Crystal record: PdPtOCl2 (C2/c)

This crystal was built from Pd2OCl2 (I41/amd) by replacing 50% of the Pd by Pt in an ordered pattern.

How was it computed?
r2SCAN: meta-GGA DFT (VASP), gave the structure
HSE06: hybrid DFT (VASP), relaxed for itself
PBEsol: plane-wave DFT (VASP), relaxed for itself

Computing times, on virtual CPUs of a shared Intel Xeon server
Method | k-points | One run
r2SCAN (VASP) | 5×5×5 | not given
r2SCAN (GPAW) | 5×5×5 | 12 min on 8 CPUs
PBEsol (VASP) | 5×5×5 | not given
LAK (VASP) | 5×5×5 | not given
HSE06 (VASP) | 3×3×3 | not given
DD-RSH-CAM (VASP) | 3×3×3 | not given
One run is the wall time to compute the 10-atom cell from scratch, at fixed geometry with those k-points, plus any analysis of its bands, orbitals and charges, which differs between methods. One run of DD-RSH-CAM (VASP) leaves out the run for its permittivity. Semilocal runs correct the energies, forces and stresses of HSE06 (VASP) for a coarse k-mesh, and a single run's time leaves them out.

Spin-orbit coupling is left out of the properties listed below, though the crystal holds Pt. The HSE06 k-mesh is coarse, which can put its gap about 0.05 eV off.

Where are the atoms?
data_PdPtOCl2
_symmetry_space_group_name_H-M 'C2/c'
_symmetry_Int_Tables_number 15
_cell_length_a 9.095
_cell_length_b 9.145
_cell_length_c 6.641
_cell_angle_alpha 90
_cell_angle_beta 132.27
_cell_angle_gamma 90
loop_
_atom_site_label
_atom_site_fract_x
_atom_site_fract_y
_atom_site_fract_z
O1 0 0.3727 0.25
Cl1 0.2023 0.1231 0.1577
Pd1 0 0.5 0
Pt1 0.25 0.75 0

Pd has 2 Cl at 2.34 and 2 O at 2.03 Å; Pt has 2 Cl at 2.32 and 2 O at 2.03 Å.

What does the calculation predict?
Property | r2SCAN | HSE06 | PBEsol
Band gap (eV) | 0.96 | 2.28 | 0.68
Formation energy (eV/atom) | −0.531 | −0.563 | −0.400
Volume per atom (Å³) | 20.44 | 20.57 | 20.03
Harmonic-mean hole mass (m_e) | 1.74 | 1.68 | 1.66

In r2SCAN the gap is indirect; the valence edge is mainly Cl p, Pt d and Pd d; the conduction edge is mainly Pd d. The hybrid DD-RSH-CAM in the program VASP disagrees on the band gap, giving 2.92 eV. The machine-learned potential MACE-MPA-0 disagrees on the volume per atom, giving 22.10 Å³.

What is known of its stability?
At 0 K, the machine-learned potential MACE-MPA-0 finds no imaginary vibration in a supercell of 80 atoms.